Monoclinic AuCu3Sb4 from first principles

AuCu3Sb4 was derived from AuCu3Sn4 (P2/m; itself made from SnCu by substitution) by replacing Sn by Sb.

How was it computed?
The geometry is from PBEsol (GPAW, 550 eV cutoff) under symmetry constraints. Values from the machine-learned potential PET-OMAD-S and PW91 (VASP) follow a separate relaxation.

Computing times, on virtual CPUs of a shared server
Method | k-points | One run
PBEsol (GPAW) | 7×8×5 | 1.9 min on 8 CPUs
PW91 (VASP) | 7×8×5 | not given
r2SCAN (VASP) | 7×8×5 | not given
PET-OMAD-S | n/a | under 1 s on 1 CPU
One run is the wall time to compute the 8-atom cell from scratch, at fixed geometry with those k-points, plus any analysis of its bands, orbitals and charges, which differs between methods.

The density of states is a broadened average over interpolated bands, and can be 20% or more from the value at the Fermi level itself.

Where are the atoms?
The crystal is monoclinic (P2/m). Its primitive cell in fractional coordinates:
a, b, c = 5.181, 4.213, 7.328 Å; α, β, γ = 90°, 90.02°, 90°
Cu 0 0 0
Cu 0.5 0 0
Cu 0.5 0.5 0.5
Sb 0.7452 0.5 0.843
Sb 0.2548 0.5 0.157
Sb 0.733 0 0.3233
Sb 0.267 0 0.6767
Au 0 0.5 0.5

What is known of its stability?
At 0 K, PET-OMAD-S finds no imaginary vibration in a supercell of 32 atoms.

What does the calculation predict?
Property | PBEsol | PET-OMAD-S | PW91
Formation energy (eV/atom) | −0.016 | −0.012 | 0.004
Volume per atom (Å³) | 19.99 | 19.92 | 21.07
Bulk modulus (GPa) | n/a | 90 | n/a
Density of states at E_F (states/eV per atom) | 0.42 | n/a | 0.43

It has no band gap in PBEsol, and the states at the Fermi level are mainly Sb p and Cu d.